Relaxed structures: InAlN2

The crystal structure of InAlN2 was changed from P-6m2 to P3m1 or P-4m2. The composition was held, and the atoms and the lattice relaxed within each structure's symmetry.

InAlN2 (P-4m2), relaxed in PBE (VASP):
{"group": "P-4m2", "cell": {"a": 3.321, "c": 4.755}, "sites": [["Al", "1c", 0.5, 0.5, 0.5], ["In", "1a", 0, 0, 0], ["N", "2g", 0, 0.5, 0.2915]]}
